Crystal record: Al3NbO7 (Cmcm)

This crystal was modelled from La3NbO7 (Cmcm) by replacing La by Al.

The DFT code relaxed the cell in r2SCAN, with the DFT code's soft PAW datasets, plane waves to 500 eV, Gaussian smearing of 0.02 eV. A copy was also relaxed with the hybrid HSE06, PBEsol and the machine-learned potential SevenNet-l3i5.

Computing times, on virtual CPUs of a shared AMD EPYC server
Method | k-points | One run
r2SCAN | 4×4×3 | 49 s on 1 CPU
PBEsol | 4×4×3 | 26 s on 1 CPU
r2SCAN+D3(BJ)-ATM | 4×4×3 | 20 s on 1 CPU
B3LYP | 3×3×2 | 68 s on 1 CPU
HSE06 | 3×3×2 | 64 s on 1 CPU
SevenNet-l3i5 | n/a | 1 s on 1 CPU
One run is the wall time to compute the 22-atom cell from scratch, at fixed geometry with those k-points, plus any analysis of its bands, orbitals and charges, which differs between methods. Semilocal runs correct the energies, forces and stresses of B3LYP and HSE06 for a coarse k-mesh, and a single run's time leaves them out.

An atom moved by 1.9 Å as the cell relaxed, so its bonds may not be those that it was built with. The cell's proportions changed by 59% as it relaxed. A machine-learned potential finds that this structure, once disturbed, distorts and gains at least 134 meV per atom. The HSE06 k-mesh is coarse, which can put its gap about 0.05 eV off.

Orthorhombic, Cmcm (No. 63), with a = 13.192 Å, b = 5.646 Å, c = 7.327 Å
O 4c (0, 0.627, 1/4), 8g (0.2687, 0.017, 1/4), 16h (0.0921, 0.225, 0.064)
Nb 4b (0, 1/2, 0)
Al 4a (0, 0, 0), 8g (0.1858, 0.240, 1/4)

Nb has 6 O at 1.97 to 2.03 Å; Al has 4 O at 1.67 to 1.84 Å.

Property | r2SCAN | HSE06 | PBEsol | SevenNet-l3i5
Band gap (eV) | 1.54 | 2.65 | 1.18 | n/a
Formation energy (eV/atom) | −2.831 | −2.690 | −2.620 | −2.576
Volume per atom (Å³) | 12.40 | 12.41 | 12.41 | 12.83
Bulk modulus (GPa) | n/a | 106 | 97 | 90
Mean electronic permittivity | 3.75 | n/a | n/a | n/a
Shear modulus (GPa) | n/a | 59 | 50 | 49

In r2SCAN the gap is direct; the valence edge is mainly O p; the conduction edge is mainly Nb d.

At 0 K, r2SCAN finds it unstable, with imaginary vibration at the zone centre (down to 163i cm⁻¹).